Relaxed structures: CaNiSi2O6

A uniaxial stress strained CaNiSi2O6 along [001]. Positive strain is tensile. Indices refer to the conventional cell of the ordered crystal (C2/c). The atoms and the rest of the lattice relaxed, so that the only stress is the imposed one.

CaNiSi2O6 (C2/c), spin-polarized, relaxed in PBE (VASP):
{"group": "C2/c", "cell": {"a": 9.884, "b": 8.991, "c": 5.296, "beta": 106.33}, "sites": [["Ca", "4e", 0, 0.2945, 0.25], ["Ni", "4e", 0, 0.0919, 0.75], ["O", "8f", 0.1155, 0.0864, 0.1417], ["O", "8f", 0.1396, 0.2493, 0.6809], ["O", "8f", 0.1489, 0.4827, 0.0053], ["Si", "8f", 0.213, 0.4074, 0.7729]]}

CaNiSi2O6 (C2/c), -2% uniaxial strain along [001], spin-polarized, relaxed in PBE (VASP):
{"group": "C2/c", "cell": {"a": 9.872, "b": 9.037, "c": 5.191, "beta": 105.19}, "sites": [["Ca", "4e", 0, 0.2972, 0.75], ["Ni", "4e", 0, 0.0919, 0.25], ["O", "8f", 0.1156, 0.0868, 0.6422], ["O", "8f", 0.1399, 0.2504, 0.1808], ["O", "8f", 0.149, 0.4777, 0.519], ["Si", "8f", 0.2137, 0.4064, 0.2785]]}

CaNiSi2O6 (C2/c), -1% uniaxial strain along [001], spin-polarized, relaxed in PBE (VASP):
{"group": "C2/c", "cell": {"a": 9.877, "b": 9.011, "c": 5.243, "beta": 105.76}, "sites": [["Ca", "4e", 0, 0.296, 0.25], ["Ni", "4e", 0, 0.0918, 0.75], ["O", "8f", 0.1155, 0.0867, 0.142], ["O", "8f", 0.1398, 0.2497, 0.6808], ["O", "8f", 0.1489, 0.4802, 0.0118], ["Si", "8f", 0.2134, 0.4068, 0.7756]]}

CaNiSi2O6 (C2/c), +1% uniaxial strain along [001], spin-polarized, relaxed in PBE (VASP):
{"group": "C2/c", "cell": {"a": 9.89, "b": 8.974, "c": 5.349, "beta": 106.9}, "sites": [["Ca", "4e", 0, 0.2927, 0.25], ["Ni", "4e", 0, 0.092, 0.75], ["O", "8f", 0.1155, 0.086, 0.1414], ["O", "8f", 0.1392, 0.2491, 0.6811], ["O", "8f", 0.1489, 0.485, 0.9991], ["Si", "8f", 0.2126, 0.408, 0.7704]]}

CaNiSi2O6 (C2/c), +2% uniaxial strain along [001], spin-polarized, relaxed in PBE (VASP):
{"group": "C2/c", "cell": {"a": 9.898, "b": 8.959, "c": 5.402, "beta": 107.46}, "sites": [["Ca", "4e", 0, 0.2908, 0.25], ["Ni", "4e", 0, 0.0922, 0.75], ["O", "8f", 0.1155, 0.0856, 0.1412], ["O", "8f", 0.1388, 0.249, 0.6813], ["O", "8f", 0.149, 0.4873, 0.9935], ["Si", "8f", 0.2121, 0.4086, 0.7681]]}

CaNiSi2O6 (C2/c), +2% uniaxial strain along [001], other dimensions held, spin-polarized, relaxed in PBE (VASP):
{"group": "C2/c", "cell": {"a": 9.9, "b": 8.991, "c": 5.402, "beta": 106.64}, "sites": [["Ca", "4e", 0, 0.2918, 0.25], ["Ni", "4e", 0, 0.0925, 0.75], ["O", "8f", 0.1156, 0.086, 0.1412], ["O", "8f", 0.1383, 0.2503, 0.6801], ["O", "8f", 0.1499, 0.4857, 0.9978], ["Si", "8f", 0.2124, 0.4085, 0.7688]]}
